Relaxed structures: Sr2ZrNbO6

Hydrostatic pressure was applied to Sr2ZrNbO6. The atoms and the lattice relaxed at each pressure.

Sr2ZrNbO6 (P4/mmm), at 2 GPa, relaxed in PBE (Quantum ESPRESSO):
{"group": "P4/mmm", "cell": {"a": 4.099, "c": 8.216}, "sites": [["Nb", "1b", 0, 0, 0.5], ["O", "2e", 0, 0.5, 0.5], ["O", "2f", 0, 0.5, 0], ["O", "2g", 0, 0, 0.255], ["Sr", "2h", 0.5, 0.5, 0.2518], ["Zr", "1a", 0, 0, 0]]}

Sr2ZrNbO6 (P4/mmm), at 4 GPa, relaxed in PBE (Quantum ESPRESSO):
{"group": "P4/mmm", "cell": {"a": 4.083, "c": 8.185}, "sites": [["Nb", "1b", 0, 0, 0.5], ["O", "2e", 0, 0.5, 0.5], ["O", "2f", 0, 0.5, 0], ["O", "2g", 0, 0, 0.2549], ["Sr", "2h", 0.5, 0.5, 0.2516], ["Zr", "1a", 0, 0, 0]]}

Sr2ZrNbO6 (P4/mmm), at 8 GPa, relaxed in PBE (Quantum ESPRESSO):
{"group": "P4/mmm", "cell": {"a": 4.054, "c": 8.127}, "sites": [["Nb", "1b", 0, 0, 0.5], ["O", "2e", 0, 0.5, 0.5], ["O", "2f", 0, 0.5, 0], ["O", "2g", 0, 0, 0.2547], ["Sr", "2h", 0.5, 0.5, 0.2512], ["Zr", "1a", 0, 0, 0]]}
